Relaxed structures: HfTi3O8

Biaxial strain was applied to HfTi3O8 in the (100) plane. Positive strain is tensile. Indices refer to the conventional cell of the ordered crystal (P2/m). On the tetragonal axes of the simpler crystal in which Ti and Hf aren't told apart, (100) is of the type {100}. The atoms and the rest of the lattice relaxed, so that the only stress is the imposed one.

HfTi3O8 (P2/m), -0.5% biaxial strain in the (100) plane, relaxed in LDA (VASP):
{"group": "P2/m", "cell": {"a": 4.632, "b": 2.984, "c": 9.166, "beta": 90.08}, "sites": [["Hf", "1d", 0.5, 0, 0], ["O", "2m", 0.1875, 0, 0.1606], ["O", "2m", 0.1924, 0, 0.6449], ["O", "2n", 0.2923, 0.5, 0.894], ["O", "2n", 0.3104, 0.5, 0.4022], ["Ti", "1g", 0.5, 0, 0.5], ["Ti", "2n", 0.0009, 0.5, 0.2581]]}

HfTi3O8 (P2/m), -1% biaxial strain in the (100) plane, relaxed in LDA (VASP):
{"group": "P2/m", "cell": {"a": 4.661, "b": 2.969, "c": 9.12, "beta": 90.06}, "sites": [["Hf", "1d", 0.5, 0, 0], ["O", "2m", 0.1851, 0, 0.1591], ["O", "2m", 0.1895, 0, 0.6433], ["O", "2n", 0.2947, 0.5, 0.8924], ["O", "2n", 0.3132, 0.5, 0.4006], ["Ti", "1g", 0.5, 0, 0.5], ["Ti", "2n", 0.0009, 0.5, 0.2582]]}

HfTi3O8 (P2/m), -1.5% biaxial strain in the (100) plane, relaxed in LDA (VASP):
{"group": "P2/m", "cell": {"a": 4.691, "b": 2.954, "c": 9.074, "beta": 90.04}, "sites": [["Hf", "1d", 0.5, 0, 0], ["O", "2m", 0.1829, 0, 0.1576], ["O", "2m", 0.1868, 0, 0.6418], ["O", "2n", 0.2968, 0.5, 0.8908], ["O", "2n", 0.3158, 0.5, 0.3991], ["Ti", "1g", 0.5, 0, 0.5], ["Ti", "2n", 0.0009, 0.5, 0.2582]]}

HfTi3O8 (P2/m), -1.5% biaxial strain in the (100) plane, other dimensions held, relaxed in LDA (VASP):
{"group": "P2/m", "cell": {"a": 4.602, "b": 2.954, "c": 9.074, "beta": 90.1}, "sites": [["Hf", "1d", 0.5, 0, 0], ["O", "2m", 0.1857, 0, 0.1591], ["O", "2m", 0.1893, 0, 0.6426], ["O", "2n", 0.2938, 0.5, 0.8919], ["O", "2n", 0.3136, 0.5, 0.4001], ["Ti", "1g", 0.5, 0, 0.5], ["Ti", "2n", 0.0012, 0.5, 0.2585]]}
